Relaxed structures: Ga3AlN2P2

In Ga3AlN2P2, every P atom was replaced by As or Sb. Each began in the structure of Ga3AlN2P2, and the atoms and the lattice relaxed within its symmetry.

Ga3AlN2P2 (Cm), relaxed in LDA (SIESTA):
{"group": "Cm", "cell": {"a": 12.743, "b": 3.478, "c": 6.045, "beta": 116.88}, "sites": [["Al", "2a", 0.2466, 0.5, 0.0512], ["Ga", "2a", 0.0203, 0, 0.7237], ["Ga", "2a", 0.251, 0, 0.6125], ["Ga", "2a", 0.4815, 0, 0.1125], ["N", "2a", 0.0757, 0.5, 0.9121], ["N", "2a", 0.3002, 0, 0.9707], ["P", "2a", 0.0529, 0, 0.3777], ["P", "2a", 0.3218, 0.5, 0.4895]]}

Ga3AlN2As2 (Cm), relaxed in r2SCAN (our DFT code):
{"group": "Cm", "cell": {"a": 13.073, "b": 3.578, "c": 6.211, "beta": 116.85}, "sites": [["Al", "2a", 0.2448, 0.5, 0.0464], ["As", "2a", 0.0518, 0, 0.3726], ["As", "2a", 0.3229, 0.5, 0.4934], ["Ga", "2a", 0.0241, 0, 0.7321], ["Ga", "2a", 0.2517, 0, 0.6214], ["Ga", "2a", 0.4789, 0, 0.103], ["N", "2a", 0.0777, 0.5, 0.9113], ["N", "2a", 0.2981, 0, 0.9699]]}

Ga3AlN2As2 (Cm), relaxed in PBEsol (our DFT code):
{"group": "Cm", "cell": {"a": 13.015, "b": 3.566, "c": 6.22, "beta": 116.6}, "sites": [["Al", "2a", 0.2459, 0.5, 0.0457], ["As", "2a", 0.0503, 0, 0.373], ["As", "2a", 0.3233, 0.5, 0.492], ["Ga", "2a", 0.0248, 0, 0.736], ["Ga", "2a", 0.2506, 0, 0.621], ["Ga", "2a", 0.4783, 0, 0.1002], ["N", "2a", 0.0782, 0.5, 0.913], ["N", "2a", 0.2985, 0, 0.9692]]}

Ga3AlN2As2 (Cm), relaxed in HSE06 (our DFT code):
{"group": "Cm", "cell": {"a": 13.058, "b": 3.579, "c": 6.22, "beta": 116.84}, "sites": [["Al", "2a", 0.2451, 0.5, 0.0466], ["As", "2a", 0.0512, 0, 0.3721], ["As", "2a", 0.3231, 0.5, 0.4933], ["Ga", "2a", 0.0248, 0, 0.7336], ["Ga", "2a", 0.2515, 0, 0.6216], ["Ga", "2a", 0.4785, 0, 0.102], ["N", "2a", 0.0777, 0.5, 0.9115], ["N", "2a", 0.2982, 0, 0.9693]]}

Ga3AlN2As2 (Cm), relaxed in LDA (SIESTA):
{"group": "Cm", "cell": {"a": 12.974, "b": 3.553, "c": 6.192, "beta": 116.62}, "sites": [["Al", "2a", 0.246, 0.5, 0.0467], ["As", "2a", 0.0504, 0, 0.3725], ["As", "2a", 0.3233, 0.5, 0.4921], ["Ga", "2a", 0.0248, 0, 0.7351], ["Ga", "2a", 0.2507, 0, 0.6216], ["Ga", "2a", 0.4782, 0, 0.0993], ["N", "2a", 0.0782, 0.5, 0.9127], ["N", "2a", 0.2984, 0, 0.97]]}

Ga3AlN2Sb2 (Cm), relaxed in r2SCAN (our DFT code):
{"group": "Cm", "cell": {"a": 16.004, "b": 3.117, "c": 6.64, "beta": 103.46}, "sites": [["Al", "2a", 0.174, 0.5, 0.9336], ["Ga", "2a", 0.0152, 0, 0.6706], ["Ga", "2a", 0.3382, 0, 0.8883], ["Ga", "2a", 0.4905, 0, 0.0685], ["N", "2a", 0.0553, 0.5, 0.8487], ["N", "2a", 0.229, 0, 0.9406], ["Sb", "2a", 0.1029, 0, 0.3688], ["Sb", "2a", 0.3449, 0.5, 0.5309]]}

Ga3AlN2Sb2 (Cm), relaxed in PBEsol (our DFT code):
{"group": "Cm", "cell": {"a": 15.932, "b": 3.101, "c": 6.511, "beta": 103.84}, "sites": [["Al", "2a", 0.1734, 0.5, 0.9421], ["Ga", "2a", 0.0141, 0, 0.666], ["Ga", "2a", 0.3379, 0, 0.8856], ["Ga", "2a", 0.4903, 0, 0.0728], ["N", "2a", 0.054, 0.5, 0.8477], ["N", "2a", 0.2297, 0, 0.9456], ["Sb", "2a", 0.1079, 0, 0.372], ["Sb", "2a", 0.3426, 0.5, 0.5181]]}

Ga3AlN2Sb2 (Cm), relaxed in HSE06 (our DFT code):
{"group": "Cm", "cell": {"a": 15.996, "b": 3.113, "c": 6.646, "beta": 103.35}, "sites": [["Al", "2a", 0.1737, 0.5, 0.9336], ["Ga", "2a", 0.0152, 0, 0.6708], ["Ga", "2a", 0.3379, 0, 0.8879], ["Ga", "2a", 0.4908, 0, 0.0685], ["N", "2a", 0.0552, 0.5, 0.848], ["N", "2a", 0.2288, 0, 0.9413], ["Sb", "2a", 0.1035, 0, 0.3687], ["Sb", "2a", 0.3448, 0.5, 0.531]]}

Ga3AlN2Sb2 (Cm), relaxed in LDA (SIESTA):
{"group": "Cm", "cell": {"a": 15.839, "b": 3.087, "c": 6.432, "beta": 104.01}, "sites": [["Al", "2a", 0.1734, 0.5, 0.9428], ["Ga", "2a", 0.0139, 0, 0.6653], ["Ga", "2a", 0.338, 0, 0.8843], ["Ga", "2a", 0.4902, 0, 0.0755], ["N", "2a", 0.0538, 0.5, 0.8487], ["N", "2a", 0.2298, 0, 0.9471], ["Sb", "2a", 0.1091, 0, 0.374], ["Sb", "2a", 0.3419, 0.5, 0.5124]]}

Ga3AlN2As2 (Cm), held on the lattice of Ga3AlN2P2, relaxed in r2SCAN (our DFT code):
{"group": "Cm", "cell": {"a": 12.851, "b": 3.504, "c": 6.077, "beta": 117.11}, "sites": [["Al", "2a", 0.2466, 0.5, 0.0483], ["As", "2a", 0.0499, 0, 0.3712], ["As", "2a", 0.3242, 0.5, 0.494], ["Ga", "2a", 0.026, 0, 0.7363], ["Ga", "2a", 0.2497, 0, 0.6177], ["Ga", "2a", 0.4769, 0, 0.0973], ["N", "2a", 0.0789, 0.5, 0.9144], ["N", "2a", 0.2979, 0, 0.9707]]}

Ga3AlN2As2 (Cm), held on the lattice of Ga3AlN2P2, relaxed in PBEsol (our DFT code):
{"group": "Cm", "cell": {"a": 12.804, "b": 3.499, "c": 6.071, "beta": 116.96}, "sites": [["Al", "2a", 0.248, 0.5, 0.0477], ["As", "2a", 0.0478, 0, 0.3709], ["As", "2a", 0.3248, 0.5, 0.4935], ["Ga", "2a", 0.0272, 0, 0.7412], ["Ga", "2a", 0.2482, 0, 0.6162], ["Ga", "2a", 0.4761, 0, 0.0939], ["N", "2a", 0.0799, 0.5, 0.9166], ["N", "2a", 0.298, 0, 0.97]]}

Ga3AlN2As2 (Cm), held on the lattice of Ga3AlN2P2, relaxed in HSE06 (our DFT code):
{"group": "Cm", "cell": {"a": 12.839, "b": 3.504, "c": 6.087, "beta": 117.09}, "sites": [["Al", "2a", 0.253, 0, 0.9513], ["As", "2a", 0.1756, 0, 0.5058], ["As", "2a", 0.451, 0.5, 0.6295], ["Ga", "2a", 0.0235, 0.5, 0.9041], ["Ga", "2a", 0.2507, 0.5, 0.3821], ["Ga", "2a", 0.4731, 0.5, 0.262], ["N", "2a", 0.2022, 0.5, 0.0299], ["N", "2a", 0.421, 0, 0.0853]]}

Ga3AlN2As2 (Cm), held on the lattice of Ga3AlN2P2, relaxed in LDA (SIESTA):
{"group": "Cm", "cell": {"a": 12.743, "b": 3.479, "c": 6.045, "beta": 116.88}, "sites": [["Al", "2a", 0.248, 0.5, 0.0493], ["As", "2a", 0.048, 0, 0.37], ["As", "2a", 0.3248, 0.5, 0.4937], ["Ga", "2a", 0.0271, 0, 0.7398], ["Ga", "2a", 0.2483, 0, 0.6175], ["Ga", "2a", 0.4759, 0, 0.0926], ["N", "2a", 0.0798, 0.5, 0.9161], ["N", "2a", 0.298, 0, 0.971]]}
